Relaxed structures: CdBiO2Cl

Sheets with different numbers of (100) layers were taken from layered CdBiO2Cl, stacked as in the bulk. Each sheet stands free in vacuum, and its atoms and in-plane lattice relaxed.

CdBiO2Cl (P21/m), relaxed in PBE+D3(BJ) (Quantum ESPRESSO):
{"group": "P2_1/m", "cell": {"a": 6.091, "b": 4.195, "c": 7.597, "beta": 100.81}, "sites": [["Bi", "2e", 0.1936, 0.25, 0.4048], ["Cd", "2e", 0.1606, 0.25, 0.9047], ["Cl", "2e", 0.4623, 0.75, 0.1912], ["O", "2e", 0.0127, 0.75, 0.8546], ["O", "2e", 0.0481, 0.75, 0.4092]]}

A sheet of CdBiO2Cl (P21/m), 1 layer, relaxed in PBE+D3(BJ) (Quantum ESPRESSO):
10
Lattice="7.512 0 0 0 4.2633 0 0 0 19.4363" pbc="T T F"
Cl 5.452 1.066 6.691
Bi 2.951 1.066 8.484
Cd 6.547 1.066 8.856
O 3.102 3.197 9.305
O 1.119 1.066 9.621
O 6.393 3.197 9.816
O 4.41 1.066 10.131
Cd 0.965 3.197 10.581
Bi 4.561 3.197 10.952
Cl 2.06 3.197 12.745

A sheet of CdBiO2Cl (P21/m), 2 layers, relaxed in PBE+D3(BJ) (Quantum ESPRESSO):
20
Lattice="7.4997 0 0 0 4.2506 0 0 0 25.4213" pbc="T T F"
Cl 5.529 1.063 6.645
Bi 3.024 1.063 8.46
Cd 6.676 1.063 8.781
O 3.143 3.188 9.294
O 1.227 1.063 9.676
O 6.51 3.188 9.687
O 4.527 1.063 10.031
Cd 1.059 3.188 10.585
Bi 4.754 3.188 10.868
Cl 6.551 1.063 12.53
Cl 2.072 3.188 12.891
Bi 3.869 1.063 14.553
Cd 0.064 1.063 14.836
O 4.096 3.188 15.39
O 2.113 1.063 15.734
O 7.396 3.188 15.745
O 5.48 1.063 16.127
Cd 1.947 3.188 16.64
Bi 5.599 3.188 16.961
Cl 3.093 3.188 18.776
